Crystal record: HgZn4Te3S2 (P1)

HgZn4Te3S2 was built from HgZn4S5 (I-4; itself made from ZnS by substitution) by replacing 60% of the S by Te in an ordered pattern.

Method
PBEsol: plane-wave DFT (our DFT code), gave the structure
HSE06: hybrid DFT (VASP), at the PBEsol geometry
DD-r2SCANH+SOC: dielectric-dependent hybrid DFT (our DFT code), at the PBEsol geometry

Computing times, on virtual CPUs of a shared Intel Xeon server
Method | k-points | One run
PBEsol (our DFT code) | 6×6×6 | 3.7 min on 2 CPUs
r2SCAN-L (VASP) | 6×6×6 | not given
r2SCAN (our DFT code) | 6×6×6 | 4.2 min on 2 CPUs
HSE06 (VASP) | 3×3×3 | not given
DD-r2SCANH+SOC (our DFT code) | 3×3×3 | 7.1 min on 6 CPUs
One run is the wall time to compute the 10-atom cell from scratch, at fixed geometry with those k-points, plus any analysis of its bands, orbitals and charges, which differs between methods. One run of DD-r2SCANH+SOC (our DFT code) leaves out the run for its permittivity.

The formation energy's elemental references include the S8 molecule. DD-r2SCANH is a dielectric-dependent global hybrid on r2SCAN, whose share of exact exchange is 1/ε∞. By the cell's electronic permittivity in PBEsol, 1/ε∞ is 11.0%.

Structure
Triclinic, P1 (No. 1), with a = 5.866 Å, b = 7.132 Å, c = 7.195 Å, α = 80.4°, β = 66.1°, γ = 65.9°
S (0.517, 0.109, 0.326), (0.754, 0.497, 0.492)
Te (0.950, 0.897, 0.670), (0.161, 0.317, 0.898), (0.371, 0.682, 0.113)
Zn (0.189, 0.386, 0.237), (0.448, 0.799, 0.403), (0.603, 0.222, 0.570), (0.791, 0.588, 0.773)
Hg (0.964, 0.003, 0.017)

Hg has 1 S at 2.57 and 3 Te at 2.76 to 2.79 Å.

Properties
Property | Method and value
Band gap (eV) | PBEsol gives 0.83, HSE06 gives 1.88, DD-r2SCANH+SOC gives 1.88
Formation energy (eV/atom) | PBEsol gives −0.463
Volume per atom (Å³) | PBEsol gives 25.13

In PBEsol the gap is direct; the valence edge is mainly Te p. r2SCAN in our DFT code disagrees on the formation energy, giving −0.598 eV/atom.

Stability
At 0 K, PBEsol finds no imaginary vibration at the zone centre. Its PBEsol energy of mixing from HgZn4S5 and HgZn4Te5 in the I-4 structure is +25 meV/atom.